Crystal record: Fe3Ir6GeSi2 (P-3m1)

This crystal was built from Fe3Co6GeSi2 (P-3m1; itself made from Co2FeSi by substitution) by replacing Co by Ir.

Structure relaxed by PBEsol in the program Quantum ESPRESSO. Relaxed separately: the machine-learned potential MACE-MPA-0.

Computing times, on virtual CPUs of a shared server
Method | k-points | One run
PBEsol (Quantum ESPRESSO) | 9×9×3 | 4.1 min on 16 CPUs
MACE-MPA-0 | n/a | under 1 s on 1 CPU
One run is the wall time to compute the 12-atom cell from scratch, at fixed geometry with those k-points, plus any analysis of its bands, orbitals and charges, which differs between methods.

A machine-learned potential finds that this structure, once disturbed, distorts and gains at least 31 meV per atom. The density of states is a broadened average over interpolated bands, and can be 20% or more from the value at the Fermi level itself. The spins were started parallel, and another order may lie lower.

data_Fe3Ir6GeSi2
_symmetry_space_group_name_H-M 'P-3m1'
_symmetry_Int_Tables_number 164
_cell_length_a 4.191
_cell_length_b 4.191
_cell_length_c 10.367
_cell_angle_alpha 90
_cell_angle_beta 90
_cell_angle_gamma 120
loop_
_atom_site_label
_atom_site_fract_x
_atom_site_fract_y
_atom_site_fract_z
Si1 0.3333 0.6667 0.1553
Fe1 0 0 0
Fe2 0.6667 0.3333 0.3473
Ir1 0 0 0.2438
Ir2 0.6667 0.3333 0.0929
Ir3 0.3333 0.6667 0.3916
Ge1 0 0 0.5

At 0 K, MACE-MPA-0 finds it unstable, with imaginary vibration at the zone centre (down to 36i cm⁻¹).

Formation energy (eV/atom): PBEsol gives −0.183, MACE-MPA-0 gives −0.144
Spin moment per atom (μB): PBEsol gives 0.87
Volume per atom (Å³): PBEsol gives 13.14, MACE-MPA-0 gives 13.82
Density of states within 0.4 eV of E_F (states/eV per atom): PBEsol gives 0.89

It has no band gap in PBEsol, and the states at the Fermi level are mainly Fe d and Ir d.